Crystal record: In2YAlN4 (I-4)

This crystal was built from In2GaAlN4 (I-4; itself made from InAlN2 by substitution) by replacing Ga by Y.

Structure relaxed by r2SCAN in the program VASP. Also run on that structure: the hybrid HSE06 (VASP). Relaxed separately: PBEsol (VASP) and the machine-learned potential MACE-MPA-0.

Computing times, on virtual CPUs of a shared Intel Xeon server
Method | k-points | One run
r2SCAN (VASP) | 8×8×8 | 6.1 min on 2 CPUs
PBEsol (VASP) | 8×8×8 | 3.9 min on 1 CPU
LAK (VASP) | 8×8×8 | 16 min on 1 CPU
HSE06 (VASP) | 4×4×4 | 13 min on 12 CPUs
MACE-MPA-0 | n/a | under 1 s on 1 CPU
One run is the wall time to compute the 8-atom cell from scratch, at fixed geometry with those k-points, plus any analysis of its bands, orbitals and charges, which differs between methods.

The crystal is tetragonal, I-4 (No. 82), with a = 4.892 Å, c = 9.832 Å. Its sites are N 8g (0.268, 0.281, 0.388); Al 2a (0, 0, 0); Y 2d (1/2, 0, 1/4); In 2c (0, 1/2, 1/4), 2b (0, 0, 1/2). Y has 4 N at 2.24 Å; Al has 4 N at 1.91 Å; In has 4 N at 2.17 to 2.20 Å.

Property | Method and value
Band gap (eV) | r2SCAN gives 1.55, HSE06 gives 2.24, PBEsol gives 1.17
Formation energy (eV/atom) | r2SCAN gives −0.850, PBEsol gives −0.727, MACE-MPA-0 gives −0.661
Volume per atom (Å³) | r2SCAN gives 14.71, PBEsol gives 14.58, MACE-MPA-0 gives 15.09
Bulk modulus (GPa) | MACE-MPA-0 gives 125
Harmonic-mean electron mass (m_e) | r2SCAN gives 0.271, PBEsol gives 0.257
Harmonic-mean hole mass (m_e) | PBEsol gives 2.19

In r2SCAN the gap is indirect; the valence edge is mainly N p.

At 0 K, MACE-MPA-0 finds no imaginary vibration in a supercell of 64 atoms.